Relaxed structures: Ti3MoSi3Ge

Biaxial strain was applied to Ti3MoSi3Ge in the (001) plane. Positive strain is tensile. Indices refer to the conventional cell of the ordered crystal (Pmm2). The atoms and the rest of the lattice relaxed, so that the only stress is the imposed one.

Ti3MoSi3Ge (Pmm2), -2.4% biaxial strain in the (001) plane, relaxed in PBEsol (GPAW):
{"group": "Pmm2", "cell": {"a": 3.415, "b": 4.316, "c": 7.725}, "sites": [["Ge", "1d", 0.5, 0.5, 0.2491], ["Mo", "1c", 0.5, 0, 0.0006], ["Si", "1a", 0, 0, 0.2504], ["Si", "1a", 0, 0, 0.749], ["Si", "1d", 0.5, 0.5, 0.75], ["Ti", "1b", 0, 0.5, 0.5069], ["Ti", "1b", 0, 0.5, 0.9933], ["Ti", "1c", 0.5, 0, 0.5007]]}

Ti3MoSi3Ge (Pmm2), -1.2% biaxial strain in the (001) plane, relaxed in PBEsol (GPAW):
{"group": "Pmm2", "cell": {"a": 3.457, "b": 4.369, "c": 7.611}, "sites": [["Ge", "1d", 0.5, 0.5, 0.2489], ["Mo", "1c", 0.5, 0, 0.0011], ["Si", "1a", 0, 0, 0.2509], ["Si", "1a", 0, 0, 0.7489], ["Si", "1d", 0.5, 0.5, 0.7499], ["Ti", "1b", 0, 0.5, 0.5074], ["Ti", "1b", 0, 0.5, 0.9925], ["Ti", "1c", 0.5, 0, 0.5004]]}

Ti3MoSi3Ge (Pmm2), +1.2% biaxial strain in the (001) plane, relaxed in PBEsol (GPAW):
{"group": "Pmm2", "cell": {"a": 3.541, "b": 4.475, "c": 7.422}, "sites": [["Ge", "1d", 0.5, 0.5, 0.2486], ["Mo", "1c", 0.5, 0, 0.0009], ["Si", "1a", 0, 0, 0.2517], ["Si", "1a", 0, 0, 0.7485], ["Si", "1d", 0.5, 0.5, 0.7501], ["Ti", "1b", 0, 0.5, 0.5074], ["Ti", "1b", 0, 0.5, 0.9923], ["Ti", "1c", 0.5, 0, 0.5006]]}

Ti3MoSi3Ge (Pmm2), +2.4% biaxial strain in the (001) plane, relaxed in PBEsol (GPAW):
{"group": "Pmm2", "cell": {"a": 3.583, "b": 4.528, "c": 7.34}, "sites": [["Ge", "1d", 0.5, 0.5, 0.2485], ["Mo", "1c", 0.5, 0, 0.0005], ["Si", "1a", 0, 0, 0.2518], ["Si", "1a", 0, 0, 0.7482], ["Si", "1d", 0.5, 0.5, 0.7503], ["Ti", "1b", 0, 0.5, 0.5072], ["Ti", "1b", 0, 0.5, 0.9926], ["Ti", "1c", 0.5, 0, 0.5009]]}

Ti3MoSi3Ge (Pmm2), +2.4% biaxial strain in the (001) plane, other dimensions held, relaxed in PBEsol (GPAW):
{"group": "Pmm2", "cell": {"a": 3.583, "b": 4.528, "c": 7.511}, "sites": [["Ge", "1d", 0.5, 0.5, 0.2482], ["Mo", "1c", 0.5, 0, 0.0008], ["Si", "1a", 0, 0, 0.251], ["Si", "1a", 0, 0, 0.7491], ["Si", "1d", 0.5, 0.5, 0.7504], ["Ti", "1b", 0, 0.5, 0.5077], ["Ti", "1b", 0, 0.5, 0.9921], ["Ti", "1c", 0.5, 0, 0.5008]]}
